Relaxed structures: Hf2TiInC

In Hf2TiInC, one Hf atom in 12 was replaced by Na or Sc. All runs used one cell of 30 atoms, in which the atoms and the lattice relaxed.

Hf2TiInC (P2/m), relaxed in HSE06:
{"group": "P2/m", "cell": {"a": 4.227, "b": 4.507, "c": 4.508, "beta": 90.02}, "sites": [["C", "1d", 0.5, 0, 0], ["Hf", "1e", 0.5, 0.5, 0], ["Hf", "1g", 0.5, 0, 0.5], ["In", "1f", 0, 0.5, 0.5], ["Ti", "1a", 0, 0, 0]]}

Hf2TiInC (P2/m), relaxed in HSEsol:
{"group": "P2/m", "cell": {"a": 4.196, "b": 4.472, "c": 4.473, "beta": 90.02}, "sites": [["C", "1d", 0.5, 0, 0], ["Hf", "1e", 0.5, 0.5, 0], ["Hf", "1g", 0.5, 0, 0.5], ["In", "1f", 0, 0.5, 0.5], ["Ti", "1a", 0, 0, 0]]}

Na substituting for Hf in Hf2TiInC (P2/m), 1 in 12, relaxed in r2SCAN:
{"group": "C2/m", "cell": {"a": 12.364, "b": 9.048, "c": 9.613, "beta": 105.57}, "sites": [["C", "4h", 0, 0.2447, 0.5], ["C", "8j", 0.167, 0.2502, 0.1678], ["Hf", "2c", 0, 0, 0.5], ["Hf", "4g", 0, 0.2521, 0], ["Hf", "4i", 0.1669, 0, 0.1648], ["Hf", "4i", 0.1688, 0.5, 0.1667], ["Hf", "8j", 0.1659, 0.2556, 0.6661], ["In", "4i", 0.0822, 0, 0.8318], ["In", "4i", 0.0833, 0.5, 0.8342], ["In", "4i", 0.2478, 0, 0.4996], ["Na", "2d", 0, 0.5, 0.5], ["Ti", "4e", 0.25, 0.25, 0], ["Ti", "8j", 0.0845, 0.2564, 0.3353]]}

Na substituting for Hf in Hf2TiInC (P2/m), 1 in 12, relaxed in PBEsol (doubtful: it relaxed to a cell whose proportions differ from the given one's by over 8%):
{"group": "C2/m", "cell": {"a": 12.278, "b": 8.98, "c": 9.543, "beta": 105.53}, "sites": [["C", "4h", 0, 0.2452, 0.5], ["C", "8j", 0.167, 0.2501, 0.1676], ["Hf", "2c", 0, 0, 0.5], ["Hf", "4g", 0, 0.2523, 0], ["Hf", "4i", 0.1667, 0, 0.1649], ["Hf", "4i", 0.1689, 0.5, 0.1666], ["Hf", "8j", 0.1661, 0.2547, 0.6662], ["In", "4i", 0.0821, 0, 0.8317], ["In", "4i", 0.0833, 0.5, 0.834], ["In", "4i", 0.2479, 0, 0.4995], ["Na", "2d", 0, 0.5, 0.5], ["Ti", "4e", 0.25, 0.25, 0], ["Ti", "8j", 0.0846, 0.2557, 0.3352]]}

Na substituting for Hf in Hf2TiInC (P2/m), 1 in 12, relaxed in HSE06:
{"group": "C2/m", "cell": {"a": 12.345, "b": 9.054, "c": 9.584, "beta": 105.35}, "sites": [["C", "4h", 0, 0.2451, 0.5], ["C", "8j", 0.1671, 0.2504, 0.1678], ["Hf", "2c", 0, 0, 0.5], ["Hf", "4g", 0, 0.2515, 0], ["Hf", "4i", 0.1671, 0, 0.164], ["Hf", "4i", 0.1686, 0.5, 0.167], ["Hf", "8j", 0.1661, 0.2563, 0.6661], ["In", "4i", 0.082, 0, 0.8313], ["In", "4i", 0.0831, 0.5, 0.8342], ["In", "4i", 0.2475, 0, 0.4996], ["Na", "2d", 0, 0.5, 0.5], ["Ti", "4e", 0.25, 0.25, 0], ["Ti", "8j", 0.0843, 0.2568, 0.3353]]}

Sc substituting for Hf in Hf2TiInC (P2/m), 1 in 12, relaxed in r2SCAN:
{"group": "C2/m", "cell": {"a": 12.382, "b": 9.004, "c": 9.621, "beta": 105.49}, "sites": [["C", "4h", 0, 0.2516, 0.5], ["C", "8j", 0.1668, 0.2499, 0.1669], ["Hf", "2c", 0, 0, 0.5], ["Hf", "4g", 0, 0.2499, 0], ["Hf", "4i", 0.1668, 0.5, 0.1663], ["Hf", "4i", 0.1681, 0, 0.1665], ["Hf", "8j", 0.1663, 0.2507, 0.6667], ["In", "4i", 0.0826, 0, 0.8328], ["In", "4i", 0.0831, 0.5, 0.8334], ["In", "4i", 0.2493, 0, 0.4997], ["Sc", "2d", 0, 0.5, 0.5], ["Ti", "4e", 0.25, 0.25, 0], ["Ti", "8j", 0.0835, 0.2518, 0.3335]]}

Sc substituting for Hf in Hf2TiInC (P2/m), 1 in 12, relaxed in PBEsol (doubtful: it relaxed to a cell whose proportions differ from the given one's by over 8%):
{"group": "C2/m", "cell": {"a": 12.293, "b": 8.936, "c": 9.551, "beta": 105.48}, "sites": [["C", "4h", 0, 0.2517, 0.5], ["C", "8j", 0.1668, 0.2499, 0.1669], ["Hf", "2c", 0, 0, 0.5], ["Hf", "4g", 0, 0.2501, 0], ["Hf", "4i", 0.1668, 0.5, 0.1663], ["Hf", "4i", 0.1679, 0, 0.1666], ["Hf", "8j", 0.1663, 0.2504, 0.6666], ["In", "4i", 0.0827, 0, 0.8329], ["In", "4i", 0.083, 0.5, 0.8331], ["In", "4i", 0.2496, 0, 0.4997], ["Sc", "2d", 0, 0.5, 0.5], ["Ti", "4e", 0.25, 0.25, 0], ["Ti", "8j", 0.0835, 0.2514, 0.3335]]}

Sc substituting for Hf in Hf2TiInC (P2/m), 1 in 12, relaxed in HSE06:
{"group": "C2/m", "cell": {"a": 12.362, "b": 9.009, "c": 9.59, "beta": 105.24}, "sites": [["C", "4h", 0, 0.2522, 0.5], ["C", "8j", 0.1668, 0.2499, 0.1669], ["Hf", "2c", 0, 0, 0.5], ["Hf", "4g", 0, 0.2503, 0], ["Hf", "4i", 0.1671, 0.5, 0.1665], ["Hf", "4i", 0.1681, 0, 0.1658], ["Hf", "8j", 0.1663, 0.2516, 0.6667], ["In", "4i", 0.0823, 0, 0.8322], ["In", "4i", 0.0831, 0.5, 0.8336], ["In", "4i", 0.2486, 0, 0.4994], ["Sc", "2d", 0, 0.5, 0.5], ["Ti", "4e", 0.25, 0.25, 0], ["Ti", "8j", 0.0836, 0.2535, 0.3335]]}

Sc substituting for Hf in Hf2TiInC (P2/m), 1 in 12, relaxed in HSEsol:
{"group": "C2/m", "cell": {"a": 12.269, "b": 8.938, "c": 9.519, "beta": 105.25}, "sites": [["C", "4h", 0, 0.2522, 0.5], ["C", "8j", 0.1668, 0.2499, 0.1669], ["Hf", "2c", 0, 0, 0.5], ["Hf", "4g", 0, 0.2504, 0], ["Hf", "4i", 0.1672, 0.5, 0.1664], ["Hf", "4i", 0.168, 0, 0.1659], ["Hf", "8j", 0.1663, 0.2516, 0.6667], ["In", "4i", 0.0822, 0, 0.8322], ["In", "4i", 0.0831, 0.5, 0.8336], ["In", "4i", 0.2487, 0, 0.4994], ["Sc", "2d", 0, 0.5, 0.5], ["Ti", "4e", 0.25, 0.25, 0], ["Ti", "8j", 0.0836, 0.2536, 0.3335]]}
